Crystal record: Mn2Sb3 (R-3c)

This crystal was built from Fe2Sb3 (R-3c) by replacing Fe by Mo, then replacing Mo by Mn.

Method
The geometry is from PBEsol (our DFT code, 420 eV cutoff) under symmetry constraints. Single-point runs followed with the hybrid HSE06 (our DFT code). Values from the machine-learned potential PET-OMat-S follow a separate relaxation.

Computing times, on virtual CPUs of a shared AMD EPYC server
Method | k-points | One run
PBEsol (our DFT code) | 7×7×7 | 98 s on 1 CPU
HSE06 (our DFT code) | 7×7×7 | 1.9 min on 16 CPUs
PET-OMat-S | n/a | under 1 s on 1 CPU
PBEsol+DMFT (w2dynamics) | 6×6×6 | not given
One run is the wall time to compute the 10-atom cell from scratch, at fixed geometry with those k-points, plus any analysis of its bands, orbitals and charges, which differs between methods. DMFT's k-points and times are for primitive cells, which can have fewer atoms, and one run covers its bands and all the iterations of its loop.

The cell's proportions changed by 26% as it relaxed. The formation energy's elemental references include antiferromagnetic fcc Mn. HSE06 tends to make a metal's bands too wide and its moments too large, so a GGA is often nearer to measurement. Bulk Mn2Sb3 was computed with parallel spins. At its relaxed geometry under PBEsol, the lower of two antiparallel starts ends within 15 meV per magnetic atom, so the true order is left open. A review of the runs doubts the formation energy from HSE06 (our DFT code), as the result may owe much to the strain of another method's geometry.

Structure
data_Mn2Sb3
_symmetry_space_group_name_H-M 'R-3c'
_symmetry_Int_Tables_number 167
_cell_length_a 6.489
_cell_length_b 6.489
_cell_length_c 16.336
_cell_angle_alpha 90
_cell_angle_beta 90
_cell_angle_gamma 120
loop_
_atom_site_label
_atom_site_fract_x
_atom_site_fract_y
_atom_site_fract_z
Mn1 0 0 0.1736
Sb1 0 0.3532 0.25

Properties
Property | PBEsol | HSE06 | PET-OMat-S
Formation energy (eV/atom) | 0.032 | n/a | 0.044
Spin moment per atom (μB) | 0.62 | 1.22 | n/a
Volume per atom (Å³) | 19.86 | n/a | 20.99
Bulk modulus (GPa) | n/a | n/a | 51

It has no band gap in PBEsol, and the states at the Fermi level are mainly Mn d. It has none in HSE06 either. r2SCAN in our DFT code has no result, as it relaxes the parent to another structure. r2SCAN in the program VASP has no result, as it relaxes the parent to another structure. Dynamical mean-field theory (PBEsol+DMFT in w2dynamics; U = 6 eV and J = 0.76 eV on Mn d; a static U of 2 eV on Sb p) describes the paramagnet at 600 K. Such results depend on U and J, and some true Mott insulators stay metals. The paramagnet is a metal whose quasiparticles are damped, so its mass enhancement is rough. It has a mass enhancement of 3.5 and unscreened d moments of up to 1.6 μB.

Stability
At 0 K, PBEsol finds no imaginary vibration at the zone centre. In PBEsol it is unstable against its elements.